Crystal record: PbMnF5 (C2/c)

The starting structure is that of CaMnF5 (C2/c), with Ca replaced by Pb.

VASP relaxed the atoms and the lattice in PBE+U, with PBE PAW potentials (F, Mn_pv, Pb_d), a 520 eV cutoff, Gaussian smearing of 0.05 eV, U = 3.9 eV on Mn d and 4×3×2 k-points along the computed cell's own vectors. r2SCAN was run once at that geometry, with no U, from the same starting spins. The spins are collinear and spin–orbit coupling is left out, so no moment has an orbital part. An atom's moment is the part within a sphere round it, so the atoms' moments needn't add up to the cell's. In a test, such moments on V to Ni lay typically 0.2 to 0.4 μB from measured ordered moments. In a test, a search of spin orders like the one below ended with antiparallel spins for three in four known antiferromagnets, and with parallel ones for seven in eight ferromagnets.

Computing times, on virtual CPUs of a shared server
Method | k-points | Work | Runs | Total CPU time
PBE+U (VASP) | 4×3×2 | 1 cell of 28 atoms, relaxed | 8 | 7.9 h
r2SCAN (VASP) | 4×3×2 | 1 cell of 28 atoms, fixed geometry | 1 | 2.7 h
A total includes any relaxation, mostly from another method's geometry, and further runs for band edges, spin states, other properties or references, whose cells and meshes can differ.

The PBE+U formation energy is against the pure elements, each relaxed by the same method but with no U on Mn. It includes the fitted corrections of Wang et al. (2021) that the Materials Project uses: −0.462 eV for each F and −1.668 eV for each Mn. In a test on known compounds, such values lay typically 0.05 eV per atom from measured enthalpies, and over 0.18 in one case of ten. It doesn't show whether the crystal is stable against other compounds.

Property | Method and value
Net spin moment of the 28-atom cell | PBE+U gives 0.00 μB, r2SCAN gives 0.00 μB
Formation energy | PBE+U gives −2.771 eV/atom
Volume | PBE+U gives 17.21 Å³ per atom

In PBE+U the state given has antiparallel spins that cancel, and a gap at the computed k-points. Its spins started with sizes of 5 μB on Mn. The cell was doubled to hold this order. The crystal was first relaxed from a start with parallel spins, and two other patterns of signs were then tried at that geometry. The lower lay 12 meV per atom of Mn below the first state, so it was relaxed in its turn and is the one given. The first had parallel spins, with a net moment of 16.00 μB for this cell. An order that wasn't tried may lie lower. The relaxation kept the symmetry of the atoms and their starting spins. Any distortions of under 0.02 Å were then averaged out.

The crystal is monoclinic (C2/c). Its 28-atom cell in POSCAR format:
PbMnF5
1.0
-4.7687 3.3638 0.017
-1.1411 3.3638 -7.5045
-4.7687 -10.0914 0.017
F Mn Pb
20 4 4
Direct
0.2888 0.75 0.9612
0.2112 0.25 0.5388
0.2084 0.6105 0.6154
0.778 0.8895 0.8983
0.3987 0.9728 0.6471
0.8164 0.5272 0.6378
0.1013 0.0272 0.8529
0.6836 0.4728 0.8622
0.722 0.1105 0.6017
0.2916 0.3895 0.8846
0.7888 0.75 0.4612
0.7112 0.25 0.0388
0.7084 0.6105 0.1154
0.278 0.8895 0.3983
0.8987 0.9728 0.1471
0.3164 0.5272 0.1378
0.6013 0.0272 0.3529
0.1836 0.4728 0.3622
0.222 0.1105 0.1017
0.7916 0.3895 0.3846
0 0 0
0.5 0.5 0
0.5 0 0.5
0 0.5 0.5
0.0254 0.25 0.7246
0.4746 0.75 0.7754
0.5254 0.25 0.2246
0.9746 0.75 0.2754

Spin moments in μB, in the same order of atoms:
PBE+U: 0.00 0.00 −0.01 −0.01 0.00 0.00 0.00 0.00 0.01 0.01 0.00 0.00 0.01 0.01 0.00 0.00 0.00 0.00 −0.01 −0.01 3.84 −3.84 −3.84 3.84 0.01 −0.01 −0.01 0.01
r2SCAN: 0.00 0.00 0.00 0.00 −0.01 0.01 0.01 −0.01 0.00 0.00 0.00 0.00 0.00 0.00 0.01 −0.01 −0.01 0.01 0.00 0.00 3.75 −3.75 −3.75 3.75 0.01 −0.01 −0.01 0.01